Relaxed structures: Pd4Al3Ge

In Pd4Al3Ge, one Ge atom in 4 was replaced by Ga, Sn or Sb. All runs used one cell of 32 atoms, in which the atoms and the lattice relaxed.

Pd4Al3Ge (R3), relaxed in PBEsol (VASP):
{"group": "R3", "cell": {"a": 6.906, "c": 8.387}, "sites": [["Al", "9b", 0.0415, 0.2674, 0.116], ["Ge", "3a", 0, 0, 0.6551], ["Pd", "3a", 0, 0, 0.3522], ["Pd", "9b", 0.1, 0.6964, 0.5484]]}

Ga substituting for Ge in Pd4Al3Ge (R3), 1 in 4, relaxed in PBEsol (VASP):
{"group": "R3", "cell": {"a": 13.782, "c": 8.402}, "sites": [["Al", "9b", 0.0532, 0.8551, 0.4507], ["Al", "9b", 0.054, 0.3545, 0.449], ["Al", "9b", 0.1335, 0.1126, 0.1151], ["Al", "9b", 0.1472, 0.6998, 0.4482], ["Ga", "3a", 0, 0, 0.6552], ["Ge", "9b", 0.0004, 0.5001, 0.6552], ["Pd", "3a", 0, 0, 0.3515], ["Pd", "9b", 0.0148, 0.6322, 0.882], ["Pd", "9b", 0.0151, 0.1321, 0.8825], ["Pd", "9b", 0.0354, 0.2164, 0.2155], ["Pd", "9b", 0.1667, 0.8332, 0.6859], ["Pd", "9b", 0.1807, 0.4639, 0.2144]]}

Sn substituting for Ge in Pd4Al3Ge (R3), 1 in 4, relaxed in PBEsol (VASP):
{"group": "R3", "cell": {"a": 13.842, "c": 8.468}, "sites": [["Al", "9b", 0.0531, 0.354, 0.4481], ["Al", "9b", 0.0548, 0.8541, 0.4465], ["Al", "9b", 0.1354, 0.1144, 0.1161], ["Al", "9b", 0.1459, 0.7007, 0.4507], ["Ge", "9b", 0.1658, 0.8325, 0.9876], ["Pd", "3a", 0, 0, 0.3433], ["Pd", "9b", 0.0013, 0.5008, 0.3522], ["Pd", "9b", 0.014, 0.6314, 0.8821], ["Pd", "9b", 0.0148, 0.1352, 0.8894], ["Pd", "9b", 0.0349, 0.2164, 0.2154], ["Pd", "9b", 0.1792, 0.4609, 0.2129], ["Sn", "3a", 0, 0, 0.6556]]}

Sb substituting for Ge in Pd4Al3Ge (R3), 1 in 4, relaxed in PBEsol (VASP):
{"group": "R3", "cell": {"a": 13.87, "c": 8.46}, "sites": [["Al", "9b", 0.0528, 0.3533, 0.4486], ["Al", "9b", 0.0555, 0.8534, 0.4455], ["Al", "9b", 0.1358, 0.1149, 0.1164], ["Al", "9b", 0.1448, 0.7003, 0.4519], ["Ge", "9b", 0.1658, 0.832, 0.9872], ["Pd", "3a", 0, 0, 0.3418], ["Pd", "9b", 0.0011, 0.5005, 0.3518], ["Pd", "9b", 0.0138, 0.6306, 0.8818], ["Pd", "9b", 0.015, 0.1356, 0.8893], ["Pd", "9b", 0.0347, 0.2166, 0.2154], ["Pd", "9b", 0.18, 0.4615, 0.2137], ["Sb", "3a", 0, 0, 0.6553]]}
